Relaxed structures: Mo2RuAl

In Mo2RuAl, every Mo atom was replaced by Ti or Ta. Each began in the structure of Mo2RuAl, and the atoms and the lattice relaxed within its symmetry.

Mo2RuAl (Immm), relaxed in PBEsol (our DFT code):
{"group": "Immm", "cell": {"a": 3.101, "b": 4.173, "c": 8.854}, "sites": [["Al", "2d", 0, 0.5, 0], ["Mo", "4i", 0, 0, 0.2467], ["Ru", "2b", 0, 0.5, 0.5]]}

Mo2RuAl (Immm), relaxed in WC (GPAW):
{"group": "Immm", "cell": {"a": 3.108, "b": 4.182, "c": 8.869}, "sites": [["Al", "2d", 0, 0.5, 0], ["Mo", "4i", 0, 0, 0.2467], ["Ru", "2b", 0, 0.5, 0.5]]}

Mo2RuAl (Immm), relaxed in MS2 (VASP):
{"group": "Immm", "cell": {"a": 3.109, "b": 4.202, "c": 8.882}, "sites": [["Al", "2d", 0, 0.5, 0], ["Mo", "4i", 0, 0, 0.2464], ["Ru", "2b", 0, 0.5, 0.5]]}

Mo2RuAl (Immm), relaxed in MS0 (VASP):
{"group": "Immm", "cell": {"a": 3.106, "b": 4.198, "c": 8.882}, "sites": [["Al", "2d", 0, 0.5, 0], ["Mo", "4i", 0, 0, 0.2462], ["Ru", "2b", 0, 0.5, 0.5]]}

Mo2RuAl (Immm), relaxed in HSE06 (our DFT code):
{"group": "Immm", "cell": {"a": 3.093, "b": 4.177, "c": 8.874}, "sites": [["Al", "2d", 0, 0.5, 0], ["Mo", "4i", 0, 0, 0.2457], ["Ru", "2b", 0, 0.5, 0.5]]}

Ti2RuAl (Immm), relaxed in PBEsol (our DFT code):
{"group": "Immm", "cell": {"a": 3.165, "b": 4.391, "c": 8.586}, "sites": [["Al", "2d", 0, 0.5, 0], ["Ru", "2b", 0, 0.5, 0.5], ["Ti", "4i", 0, 0, 0.2254]]}

Ti2RuAl (Immm), relaxed in WC (GPAW):
{"group": "Immm", "cell": {"a": 3.172, "b": 4.393, "c": 8.599}, "sites": [["Al", "2d", 0, 0.5, 0], ["Ru", "2b", 0, 0.5, 0.5], ["Ti", "4i", 0, 0, 0.2257]]}

Ti2RuAl (Immm), relaxed in MS2 (VASP):
{"group": "Immm", "cell": {"a": 3.177, "b": 4.422, "c": 8.645}, "sites": [["Al", "2d", 0, 0.5, 0], ["Ru", "2b", 0, 0.5, 0.5], ["Ti", "4i", 0, 0, 0.2259]]}

Ti2RuAl (Immm), relaxed in MS0 (VASP):
{"group": "Immm", "cell": {"a": 3.178, "b": 4.431, "c": 8.663}, "sites": [["Al", "2d", 0, 0.5, 0], ["Ru", "2b", 0, 0.5, 0.5], ["Ti", "4i", 0, 0, 0.2259]]}

Ti2RuAl (Immm), relaxed in HSE06 (our DFT code):
{"group": "Immm", "cell": {"a": 3.176, "b": 4.421, "c": 8.624}, "sites": [["Al", "2d", 0, 0.5, 0], ["Ru", "2b", 0, 0.5, 0.5], ["Ti", "4i", 0, 0, 0.2231]]}

Ta2RuAl (Immm), relaxed in PBEsol (our DFT code):
{"group": "Immm", "cell": {"a": 3.187, "b": 4.353, "c": 9.038}, "sites": [["Al", "2d", 0, 0.5, 0], ["Ru", "2b", 0, 0.5, 0.5], ["Ta", "4i", 0, 0, 0.2372]]}

Ta2RuAl (Immm), relaxed in WC (GPAW):
{"group": "Immm", "cell": {"a": 3.196, "b": 4.365, "c": 9.054}, "sites": [["Al", "2d", 0, 0.5, 0], ["Ru", "2b", 0, 0.5, 0.5], ["Ta", "4i", 0, 0, 0.2372]]}

Ta2RuAl (Immm), relaxed in MS2 (VASP):
{"group": "Immm", "cell": {"a": 3.187, "b": 4.358, "c": 9.056}, "sites": [["Al", "2d", 0, 0.5, 0], ["Ru", "2b", 0, 0.5, 0.5], ["Ta", "4i", 0, 0, 0.2369]]}

Ta2RuAl (Immm), relaxed in MS0 (VASP):
{"group": "Immm", "cell": {"a": 3.178, "b": 4.342, "c": 9.084}, "sites": [["Al", "2d", 0, 0.5, 0], ["Ru", "2b", 0, 0.5, 0.5], ["Ta", "4i", 0, 0, 0.2366]]}

Ta2RuAl (Immm), relaxed in HSE06 (our DFT code):
{"group": "Immm", "cell": {"a": 3.201, "b": 4.384, "c": 9.037}, "sites": [["Al", "2d", 0, 0.5, 0], ["Ru", "2b", 0, 0.5, 0.5], ["Ta", "4i", 0, 0, 0.2348]]}

Ta2RuAl (Immm), held on the lattice of Mo2RuAl, relaxed in r2SCAN (our DFT code):
{"group": "Immm", "cell": {"a": 3.112, "b": 4.194, "c": 8.905}, "sites": [["Al", "2d", 0, 0.5, 0], ["Ru", "2b", 0, 0.5, 0.5], ["Ta", "4i", 0, 0, 0.2386]]}

Ta2RuAl (Immm), held on the lattice of Mo2RuAl, relaxed in PBEsol (our DFT code):
{"group": "Immm", "cell": {"a": 3.101, "b": 4.173, "c": 8.854}, "sites": [["Al", "2d", 0, 0.5, 0], ["Ru", "2b", 0, 0.5, 0.5], ["Ta", "4i", 0, 0, 0.2396]]}

Ta2RuAl (Immm), held on the lattice of Mo2RuAl, relaxed in WC (GPAW):
{"group": "Immm", "cell": {"a": 3.108, "b": 4.182, "c": 8.869}, "sites": [["Al", "2d", 0, 0.5, 0], ["Ru", "2b", 0, 0.5, 0.5], ["Ta", "4i", 0, 0, 0.2396]]}

Ta2RuAl (Immm), held on the lattice of Mo2RuAl, relaxed in MS2 (VASP):
{"group": "Immm", "cell": {"a": 3.108, "b": 4.202, "c": 8.882}, "sites": [["Al", "2d", 0, 0.5, 0], ["Ru", "2b", 0, 0.5, 0.5], ["Ta", "4i", 0, 0, 0.2389]]}

Ta2RuAl (Immm), held on the lattice of Mo2RuAl, relaxed in MS0 (VASP):
{"group": "Immm", "cell": {"a": 3.106, "b": 4.198, "c": 8.882}, "sites": [["Al", "2d", 0, 0.5, 0], ["Ru", "2b", 0, 0.5, 0.5], ["Ta", "4i", 0, 0, 0.2386]]}

Ta2RuAl (Immm), held on the lattice of Mo2RuAl, relaxed in HSE06 (our DFT code):
{"group": "Immm", "cell": {"a": 3.093, "b": 4.177, "c": 8.872}, "sites": [["Al", "2d", 0, 0.5, 0], ["Ru", "2b", 0, 0.5, 0.5], ["Ta", "4i", 0, 0, 0.2372]]}
